Relaxed structures: ZrTi2N3

In ZrTi2N3, every Zr atom was replaced by Mo or Hf. Each began in the structure of ZrTi2N3, and the atoms and the lattice relaxed within its symmetry.

ZrTi2N3 (I4/mmm), relaxed in optB88-vdW (VASP):
{"group": "I4/mmm", "cell": {"a": 3.106, "c": 13.157}, "sites": [["N", "2b", 0, 0, 0.5], ["N", "4e", 0, 0, 0.1695], ["Ti", "4e", 0, 0, 0.326], ["Zr", "2a", 0, 0, 0]]}

MoTi2N3 (I4/mmm), unstable to distortion according to a learned potential, relaxed in r2SCAN (our DFT code):
{"group": "I4/mmm", "cell": {"a": 3.015, "c": 12.786}, "sites": [["Mo", "2a", 0, 0, 0], ["N", "2b", 0, 0, 0.5], ["N", "4e", 0, 0, 0.1705], ["Ti", "4e", 0, 0, 0.3359]]}

MoTi2N3 (I4/mmm), held on the lattice of ZrTi2N3, relaxed in PBEsol (our DFT code):
{"group": "I4/mmm", "cell": {"a": 3.078, "c": 13.007}, "sites": [["Mo", "2a", 0, 0, 0], ["N", "2b", 0, 0, 0.5], ["N", "4e", 0, 0, 0.1695], ["Ti", "4e", 0, 0, 0.3357]]}

MoTi2N3 (I4/mmm), held on the lattice of ZrTi2N3, relaxed in r2SCAN (our DFT code):
{"group": "I4/mmm", "cell": {"a": 3.098, "c": 13.125}, "sites": [["Mo", "2a", 0, 0, 0], ["N", "2b", 0, 0, 0.5], ["N", "4e", 0, 0, 0.1702], ["Ti", "4e", 0, 0, 0.3373]]}
